Relaxed structures: HfTiV2Ge2

In HfTiV2Ge2, one V atom in 10 was replaced by Nb or Ta. All runs used one cell of 30 atoms, in which the atoms and the lattice relaxed.

Nb substituting for V in HfTiV2Ge2 (I4mm), 1 in 10, relaxed in r2SCAN:
30
Lattice="7.4062 3.6327 0 3.7033 -7.266 0 1.8514 5.4494 -7.1102" pbc="T T T"
Hf 5.54 1.836 -7.091
Hf 9.264 1.813 -7.099
Hf 9.272 5.43 -7.091
Hf 5.548 5.453 -7.099
Ge 7.372 0.009 -6.46
Ge 7.44 7.257 -6.46
Ge 3.694 3.637 -6.427
Ge 7.406 3.633 -6.428
Ge 11.119 3.628 -6.427
V 7.307 -1.827 -4.554
V 5.556 0.03 -4.556
V 3.703 1.816 -4.554
V 11.209 1.826 -4.554
V 7.336 1.857 -4.555
V 1.85 3.603 -4.556
V 9.281 3.586 -4.554
V 5.532 3.68 -4.554
V 7.476 5.408 -4.555
Nb 9.258 0 -4.547
Ge 3.752 -3.643 -2.67
Ge 7.398 -3.63 -2.698
Ge 3.711 -0.003 -2.698
Ge 7.358 0.01 -2.67
Ge 7.406 3.633 -2.702
Ti 5.555 -1.817 -2.072
Ti 9.252 -1.812 -2.086
Ti 1.866 1.796 -2.091
Ti 5.54 1.837 -2.091
Ti 9.263 1.811 -2.086
Hf 7.406 3.633 -0.004

Nb substituting for V in HfTiV2Ge2 (I4mm), 1 in 10, relaxed in PBEsol:
30
Lattice="7.3717 3.5895 0 3.6863 -7.1799 0 1.8427 5.3847 -7.0716" pbc="T T T"
Hf 5.514 1.814 -7.059
Hf 9.22 1.791 -7.066
Hf 5.523 5.388 -7.066
Hf 9.229 5.365 -7.059
Ge 7.338 0.008 -6.425
Ge 3.677 3.595 -6.392
Ge 7.372 3.589 -6.39
Ge 11.067 3.584 -6.392
Ge 7.406 7.171 -6.425
V 7.275 -1.805 -4.53
V 5.53 0.03 -4.532
Nb 9.215 0 -4.523
V 3.686 1.795 -4.53
V 7.303 1.83 -4.532
V 11.154 1.804 -4.53
V 9.239 3.542 -4.529
V 1.842 3.56 -4.532
V 5.504 3.637 -4.529
V 7.44 5.349 -4.532
Ge 3.735 -3.6 -2.657
Ge 7.364 -3.587 -2.685
Ge 3.694 -0.004 -2.685
Ge 7.323 0.01 -2.657
Ge 7.372 3.589 -2.692
Ti 9.21 -1.789 -2.067
Ti 1.858 1.774 -2.071
Ti 5.514 1.815 -2.071
Ti 9.22 1.788 -2.067
Ti 5.529 -1.795 -2.049
Hf 7.372 3.589 -0.013

Ta substituting for V in HfTiV2Ge2 (I4mm), 1 in 10, relaxed in r2SCAN:
30
Lattice="7.4044 3.6335 0 3.7026 -7.2677 0 1.8509 5.4506 -7.1072" pbc="T T T"
Hf 5.54 1.836 -7.089
Hf 9.262 1.812 -7.094
Hf 9.269 5.431 -7.089
Hf 5.547 5.455 -7.094
Ge 7.372 0.009 -6.453
Ge 7.437 7.258 -6.453
Ge 3.694 3.638 -6.425
Ge 7.404 3.634 -6.426
Ge 11.115 3.629 -6.425
V 7.298 -1.827 -4.552
V 5.55 0.031 -4.554
V 3.702 1.817 -4.552
V 11.213 1.826 -4.552
V 7.328 1.86 -4.553
V 1.854 3.602 -4.554
V 9.278 3.581 -4.552
V 5.531 3.686 -4.552
V 7.481 5.407 -4.553
Ta 9.256 0 -4.544
Ge 3.749 -3.645 -2.672
Ge 7.397 -3.631 -2.696
Ge 3.71 -0.003 -2.696
Ge 7.358 0.01 -2.672
Ge 7.404 3.634 -2.7
Ti 5.553 -1.817 -2.072
Ti 9.25 -1.81 -2.087
Ti 1.865 1.797 -2.089
Ti 5.539 1.837 -2.089
Ti 9.262 1.81 -2.087
Hf 7.404 3.633 -0.003

Ta substituting for V in HfTiV2Ge2 (I4mm), 1 in 10, relaxed in PBEsol:
30
Lattice="7.377 3.5876 0 3.6892 -7.1768 0 1.8439 5.3822 -7.0693" pbc="T T T"
Hf 5.518 1.813 -7.057
Hf 9.227 1.788 -7.061
Hf 5.527 5.387 -7.061
Hf 9.236 5.362 -7.057
Ge 7.343 0.009 -6.419
Ge 3.68 3.593 -6.391
Ge 7.377 3.588 -6.389
Ge 11.074 3.582 -6.391
Ge 7.411 7.167 -6.419
V 7.271 -1.804 -4.529
V 5.528 0.032 -4.53
Ta 9.222 -0.001 -4.521
V 3.689 1.794 -4.528
V 7.299 1.832 -4.53
V 11.172 1.802 -4.529
V 9.246 3.534 -4.528
V 1.849 3.556 -4.53
V 5.508 3.641 -4.528
V 7.455 5.343 -4.53
Ge 3.738 -3.599 -2.659
Ge 7.37 -3.585 -2.683
Ge 3.696 -0.004 -2.683
Ge 7.328 0.01 -2.659
Ge 7.377 3.588 -2.69
Ti 9.216 -1.787 -2.069
Ti 1.859 1.773 -2.069
Ti 5.518 1.814 -2.069
Ti 9.227 1.785 -2.069
Ti 5.533 -1.795 -2.05
Hf 7.377 3.588 -0.012
